Crystal record: TaZrCN (Pmm2)

This crystal was modelled from HfZrCN (Pmm2; itself made from HfN by substitution) by replacing Hf by Ta.

We optimised the atoms and lattice with plane-wave r2SCAN in our DFT code, keeping the symmetry. For comparison we relaxed it with the hybrid HSE06 (our DFT code) and PBEsol (our DFT code).

Computing times, on virtual CPUs of a shared AMD EPYC server
Method | k-points | One run
r2SCAN (our DFT code) | 11×7×7 | 69 s on 1 CPU
PBEsol (our DFT code) | 11×7×7 | 51 s on 1 CPU
r2SCAN-L (VASP) | 11×7×7 | not given
r2SCAN+D3(BJ)-ATM+SOC (our DFT code) | 11×7×7 | 1.7 min on 2 CPUs
HSE06 (our DFT code) | 9×6×6 | 69 s on 4 CPUs
One run is the wall time to compute the 8-atom cell from scratch, at fixed geometry with those k-points, plus any analysis of its bands, orbitals and charges, which differs between methods.

The formation energy's elemental references include diamond-cubic C. The resistivity is only the part that phonons cause in a perfect, ordered crystal, by the Boltzmann equation with harmonic phonons and no thermal expansion. In tests, half of 74 compounds measured 1.1 to 2 times r2SCAN's value, or 1.2 to 2.1 times PBEsol's, in part from their defects. A quarter measured more, carbides often several times as much, and a few about a third less than was computed. Spin-orbit coupling is left out, and can matter with Ta: in tests with Ta, W, Re, Ir and Pt, leaving it out put the resistivity 4 to 36% low. The mean over directions is the inverse of the mean conductivity, and is near a polycrystal's value. HSE06 tends to make a metal's bands too wide and its moments too large, so a GGA is often nearer to measurement.

Method | Formation energy (eV/atom) | Volume per atom (Å³) | Resistivity from phonons at 300 K (mean over directions), in μΩ cm | Bulk modulus (GPa)
r2SCAN | −1.203 | 11.57 | 28.2 | n/a
HSE06 | −1.164 | 11.43 | n/a | n/a
PBEsol | −1.174 | 11.35 | 23.5 | 297

It has no band gap in r2SCAN, and the states at the Fermi level are mainly Zr d and Ta d. It has none in HSE06 either.

At 0 K, r2SCAN finds no imaginary vibration in a supercell of 128 atoms.

The crystal is orthorhombic (Pmm2). Its primitive cell in fractional coordinates:
a, b, c = 3.141, 5.431, 5.424 Å; α, β, γ = 90°, 90°, 90°
C 0.5 0.7627 0.501
C 0.5 0.2373 0.501
N 0 0.7601 0.9986
N 0 0.2399 0.9986
Zr 0 0.5 0.6652
Zr 0.5 0.5 0.1701
Ta 0.5 0 0.8329
Ta 0 0 0.3327